Relaxed structures: In3Ga2Bi2

In In3Ga2Bi2, every Ga atom was replaced by Al, Si or Ge. Each began in the structure of In3Ga2Bi2, and the atoms and the lattice relaxed within its symmetry.

In3Ga2Bi2 (C2/m), relaxed in r2SCAN (our DFT code) (doubtful: it relaxed to a cell whose proportions differ from the given one's by over 8%):
{"group": "C2/m", "cell": {"a": 17.829, "b": 4.408, "c": 5.19, "beta": 103.82}, "sites": [["Bi", "4i", 0.1465, 0, 0.6959], ["Ga", "4i", 0.057, 0.5, 0.3951], ["In", "2a", 0, 0, 0], ["In", "4i", 0.1774, 0.5, 0.142]]}

In3Ga2Bi2 (C2/m), relaxed in OFR2 (VASP) (doubtful: it relaxed to a cell whose proportions differ from the given one's by over 8%):
{"group": "C2/m", "cell": {"a": 17.81, "b": 4.326, "c": 5.063, "beta": 102.39}, "sites": [["Bi", "4i", 0.1456, 0, 0.683], ["Ga", "4i", 0.0552, 0.5, 0.3831], ["In", "2a", 0, 0, 0], ["In", "4i", 0.1803, 0.5, 0.1426]]}

In3Ga2Bi2 (C2/m), relaxed in LDA (SIESTA):
{"group": "C2/m", "cell": {"a": 17.375, "b": 4.452, "c": 4.713, "beta": 95.62}, "sites": [["Bi", "4i", 0.146, 0, 0.5961], ["Ga", "4i", 0.051, 0.5, 0.3312], ["In", "2a", 0, 0, 0], ["In", "4i", 0.1881, 0.5, 0.0731]]}

In3Al2Bi2 (C2/m), relaxed in LDA (SIESTA):
{"group": "C2/m", "cell": {"a": 15.352, "b": 5.138, "c": 4.455, "beta": 92.17}, "sites": [["Al", "4i", 0.0507, 0.5, 0.2711], ["Bi", "4i", 0.1453, 0, 0.52], ["In", "2a", 0, 0, 0], ["In", "4i", 0.1954, 0.5, 0.9047]]}

In3Si2Bi2 (C2/m), relaxed in LDA (SIESTA):
{"group": "C2/m", "cell": {"a": 17.863, "b": 4.068, "c": 4.947, "beta": 92.24}, "sites": [["Bi", "4i", 0.1405, 0, 0.6032], ["In", "2a", 0, 0, 0], ["In", "4i", 0.1894, 0.5, 0.1034], ["Si", "4i", 0.0506, 0.5, 0.3521]]}

In3Ge2Bi2 (C2/m), unstable to distortion according to a learned potential, relaxed in OFR2 (VASP):
{"group": "C2/m", "cell": {"a": 18.123, "b": 4.195, "c": 4.972, "beta": 93.82}, "sites": [["Bi", "4i", 0.1408, 0, 0.6233], ["Ge", "4i", 0.0536, 0.5, 0.3518], ["In", "2a", 0, 0, 0], ["In", "4i", 0.1916, 0.5, 0.1171]]}

In3Ge2Bi2 (C2/m), unstable to distortion according to a learned potential, relaxed in HSE12s (our DFT code):
{"group": "C2/m", "cell": {"a": 18.628, "b": 4.197, "c": 5.074, "beta": 93.48}, "sites": [["Bi", "4i", 0.1372, 0, 0.6184], ["Ge", "4i", 0.0539, 0.5, 0.362], ["In", "2a", 0, 0, 0], ["In", "4i", 0.1925, 0.5, 0.1314]]}

In3Ge2Bi2 (C2/m), unstable to distortion according to a learned potential, relaxed in LDA (SIESTA):
{"group": "C2/m", "cell": {"a": 17.981, "b": 4.208, "c": 4.919, "beta": 93.12}, "sites": [["Bi", "4i", 0.1436, 0, 0.6149], ["Ge", "4i", 0.0534, 0.5, 0.3439], ["In", "2a", 0, 0, 0], ["In", "4i", 0.1914, 0.5, 0.1022]]}

In3Al2Bi2 (C2/m), held on the lattice of In3Ga2Bi2, relaxed in PBEsol (our DFT code):
{"group": "C2/m", "cell": {"a": 17.375, "b": 4.507, "c": 4.767, "beta": 96.73}, "sites": [["Al", "4i", 0.0519, 0.5, 0.3259], ["Bi", "4i", 0.1451, 0, 0.5761], ["In", "2a", 0, 0, 0], ["In", "4i", 0.1886, 0.5, 0.0582]]}

In3Al2Bi2 (C2/m), held on the lattice of In3Ga2Bi2, relaxed in r2SCAN (our DFT code) (doubtful: it relaxed to a cell whose proportions differ from the given one's by over 8%):
{"group": "C2/m", "cell": {"a": 17.828, "b": 4.409, "c": 5.187, "beta": 103.79}, "sites": [["Al", "4i", 0.0606, 0.5, 0.4039], ["Bi", "4i", 0.1514, 0, 0.686], ["In", "2a", 0, 0, 0], ["In", "4i", 0.1738, 0.5, 0.1243]]}

In3Al2Bi2 (C2/m), held on the lattice of In3Ga2Bi2, relaxed in LDA (SIESTA):
{"group": "C2/m", "cell": {"a": 17.368, "b": 4.455, "c": 4.713, "beta": 95.62}, "sites": [["Al", "4i", 0.0517, 0.5, 0.3211], ["Bi", "4i", 0.144, 0, 0.5808], ["In", "2a", 0, 0, 0], ["In", "4i", 0.1908, 0.5, 0.0656]]}
